Crystal record: FeNiGa6 (Pmn21)

This crystal was modelled from CoGa3 (P42/mnm) by replacing Co by Ni, then replacing 50% of the Ni by Fe in an ordered pattern.

The geometry is from PBEsol (our DFT code, 420 eV cutoff) under symmetry constraints. Single-point runs followed with the hybrid HSE06 (our DFT code). Values from the machine-learned potential MACE-MPA-0 follow a separate relaxation.

Computing times, on virtual CPUs of a shared Intel Xeon server
Method | k-points | One run
PBEsol (our DFT code) | 5×5×5 | 2.8 min on 1 CPU
r2SCAN (VASP) | 5×5×5 | not given
SCAN+rVV10 (VASP) | 5×5×5 | not given
HSE06 (our DFT code) | 5×5×5 | 2.5 min on 8 CPUs
MACE-MPA-0 | n/a | under 1 s on 1 CPU
PBEsol+DMFT (w2dynamics) | 6×6×6 | not given
One run is the wall time to compute the 16-atom cell from scratch, at fixed geometry with those k-points, plus any analysis of its bands, orbitals and charges, which differs between methods. DMFT's k-points and times are for primitive cells, which can have fewer atoms, and one run covers its bands and all the iterations of its loop.

The properties listed below are for a state with no moment on Fe or Ni. HSE06 tends to make a metal's bands too wide and its moments too large, so a GGA is often nearer to measurement. The density of states is a broadened average over interpolated bands, and can be 20% or more from the value at the Fermi level itself.

Orthorhombic, Pmn21 (No. 31), with a = 6.379 Å, b = 6.221 Å, c = 6.184 Å
Ni 2a (0, 0.904, 0.159)
Fe 2a (0, 0.597, 0.853)
Ga 2a (0, 0.238, 0.964), 2a (0, 0.768, 0.513), 4b (0.249, 0.108, 0.353), 4b (0.239, 0.582, 0.153)

Property | Method and value
Formation energy (eV/atom) | PBEsol gives −0.265, MACE-MPA-0 gives −0.233
Volume per atom (Å³) | PBEsol gives 15.34, MACE-MPA-0 gives 16.07
Bulk modulus (GPa) | MACE-MPA-0 gives 87
Density of states within 0.4 eV of E_F (states/eV per atom) | PBEsol gives 0.34, HSE06 gives 0.22

It has no band gap in PBEsol, and the states at the Fermi level are mainly Ga p and Fe d. It has none in HSE06 either. Dynamical mean-field theory (PBEsol+DMFT in w2dynamics; U = 6.6 eV and J = 0.82 eV on Fe d; U = 8.5 eV and J = 0.93 eV on Ni d) describes the paramagnet at 600 K. Such results depend on U and J. The paramagnet is a Fermi liquid. It has a mass enhancement of 1.2 and no large unscreened d moment.

At 0 K, MACE-MPA-0 finds no imaginary vibration at the zone centre. Its PBEsol energy of mixing from NiGa3 and FeGa3 in the P42/mnm structure is −13 meV/atom.